Orthorhombic HfZrTiN3 from first principles

The starting structure is that of TiN (Fm-3m), with 1/3 of the Ti replaced by Hf and 1/3 of the Ti replaced by Zr in one ordered arrangement.

VASP relaxed the cell in PBE, with PBE PAW potentials (N, Ti_sv, Zr_sv, Hf_pv), a 520 eV cutoff, Gaussian smearing of 0.1 eV. A copy was also relaxed with the machine-learned potential MACE-MPA-0.

Computing times, on virtual CPUs of a shared server
Method | k-points | One run
PBE (VASP) | 12×12×12 | 4.1 min on 2 CPUs
MACE-MPA-0 | n/a | under 1 s on 1 CPU
One run is the wall time to compute the 6-atom cell from scratch, at fixed geometry with those k-points, plus any analysis of its bands, orbitals and charges, which differs between methods.

The density of states is a broadened average over interpolated bands, and can be 20% or more from the value at the Fermi level itself.

The crystal is orthorhombic (Imm2). Its primitive cell in POSCAR format:
HfZrTiN3
1.0
-3.1685 0 0
0 4.4781 0
1.5843 -2.239 -4.748
N Ti Zr Hf
3 1 1 1
Direct
0.0063 0.5063 0.0127
0.6617 0.1617 0.3234
0.3323 0.8323 0.6645
0.668 0.668 0.336
0.3303 0.3303 0.6605
0.0014 0.0014 0.0029

At 0 K, MACE-MPA-0 finds no imaginary vibration in a supercell of 48 atoms.

Property | Method and value
Formation energy (eV/atom) | PBE gives −1.724, MACE-MPA-0 gives −1.748
Volume per atom (Å³) | PBE gives 11.23, MACE-MPA-0 gives 11.27
Bulk modulus (GPa) | MACE-MPA-0 gives 258
Density of states at E_F (states/eV per atom) | PBE gives 0.40

It has no band gap in PBE.